Co4Se4Br3Cl (P1)

This crystal was derived from CoSeBr (C2/m) by replacing 25% of the Br by Cl in an ordered pattern.

The geometry is from r2SCAN+rVV10 (our DFT code, 500 eV cutoff). Single-point runs followed with the hybrid HSE06 (our DFT code) and SCAN+rVV10 (VASP). Values from rVV10 (our DFT code) follow a separate relaxation.

Computing times, on virtual CPUs of a shared AMD EPYC server
Method | k-points | One run
r2SCAN+rVV10 (our DFT code) | 4×4×4 | 2.4 min on 1 CPU
rVV10 (our DFT code) | 4×4×4 | 1.9 min on 1 CPU
SCAN+rVV10 (VASP) | 4×4×4 | not given
HSE06 (our DFT code) | 3×3×2 | 1.8 min on 1 CPU
One run is the wall time to compute the 12-atom cell from scratch, at fixed geometry with those k-points, plus any analysis of its bands, orbitals and charges, which differs between methods.

The properties listed below are for a state with no moment on Co. The formation energy's elemental references include the Br2 molecule. SCAN+rVV10 is the meta-GGA SCAN with nonlocal correlation for dispersion forces. SCAN+rVV10 typically makes a semiconductor's gap 0.8 eV too narrow.

Band gap (eV): r2SCAN+rVV10 gives 0.99, HSE06 gives 1.93, rVV10 gives 0.43, SCAN+rVV10 gives 1.23
Formation energy (eV/atom): r2SCAN+rVV10 gives −0.565, rVV10 gives −0.488
Volume per atom (Å³): r2SCAN+rVV10 gives 20.27, rVV10 gives 20.74
Bulk modulus (GPa): r2SCAN+rVV10 gives 37, rVV10 gives 39
Harmonic-mean hole mass (m_e): rVV10 gives 1.69
Shear modulus (GPa): r2SCAN+rVV10 gives 21, rVV10 gives 20

In r2SCAN+rVV10 the gap is nearly direct in this ordered cell; the valence edge is mainly Co d and Se p; the conduction edge is mainly Co d and Se p.

At 0 K, rVV10 finds no imaginary vibration at the zone centre.

The crystal is triclinic, P1 (No. 1), with a = 6.737 Å, b = 6.819 Å, c = 6.874 Å, α = 104.3°, β = 118.1°, γ = 104.7°. Its sites are Co (0.253, 0.002, 0.757), (0.256, 0.504, 0.759), (0.744, 0.499, 0.244), (0.743, 0.995, 0.244); Se (0.684, 0.166, 0.982), (0.687, 0.667, 0.978), (0.311, 0.334, 0.022), (0.310, 0.832, 0.022); Cl (0.808, 0.833, 0.525); Br (0.796, 0.334, 0.540), (0.206, 0.667, 0.464), (0.202, 0.167, 0.463).